Relaxed structures: MgZnO2

The amount of Al in strained MgZnO2 was varied, by putting it in place of one Mg atom in cells of 32 and 16 atoms. In each cell the atoms and the lattice normal to the strained plane relaxed.

Al substituting for Mg in MgZnO2 (Pmn21), under +2% of biaxial strain in the (001) plane ({0001} on the underlying hexagonal axes), 12.5% Al, relaxed in PBEsol (Quantum ESPRESSO):
32
Lattice="0 5.7201 5.0625 0 -5.7179 5.0601 6.6688 -0.0011 -5.0613" pbc="T T T"
O 6.652 0.465 -3.097
Zn 5.002 -0.508 -2.568
O 1.65 -0.45 -0.571
O 6.526 -3.214 -0.524
O 5.002 -0.639 -0.514
Zn 6.642 -5.255 -0.029
Al 5.002 -2.378 0
Zn 3.32 0.483 -0.035
Mg 5.002 3.328 -0.017
O 5.002 -2.417 1.809
O 1.66 -2.417 1.967
O 3.334 0.482 1.963
O 1.674 3.302 1.968
O 5.002 3.307 1.953
Mg 3.326 -3.348 2.49
Zn 1.666 -0.484 2.486
Zn 5.002 -0.458 2.47
Mg 0.008 2.371 2.491
Mg 3.349 2.39 2.503
Mg 6.654 2.39 2.503
O 3.334 -3.316 4.472
O 5.002 -0.49 4.456
O 1.684 -0.449 4.49
O 0 2.403 4.474
O 3.477 2.506 4.539
Mg 1.667 -2.36 5.036
Zn 0.014 0.484 5.027
Zn 3.361 0.465 5.034
Mg 1.668 3.359 5.038
O 0.001 0.483 7.024
O 3.351 0.467 7.026
Zn 1.668 -0.483 7.547

Al substituting for Mg in MgZnO2 (Pmn21), under +2% of biaxial strain in the (001) plane ({0001} on the underlying hexagonal axes), 25% Al, relaxed in PBEsol (Quantum ESPRESSO):
16
Lattice="3.3344 0.0104 -5.0743 -3.3344 0.0104 -5.0743 3.3344 5.719 -0.0114" pbc="T T T"
O -0.016 0.498 -8.177
O 1.667 3.328 -8.213
Mg 0.023 2.403 -7.653
Zn 1.667 5.242 -7.635
O 5.002 5.243 -5.702
O 0.131 2.521 -5.625
O 3.204 2.521 -5.625
O 1.667 5.084 -5.586
Zn 0.022 0.466 -5.098
Zn 3.313 0.466 -5.098
Al 1.667 3.34 -5.076
Mg 5.002 3.368 -5.095
O 1.667 3.292 -3.258
O 0.016 0.488 -3.103
Mg -0.023 2.393 -2.579
Zn 1.667 5.275 -2.614
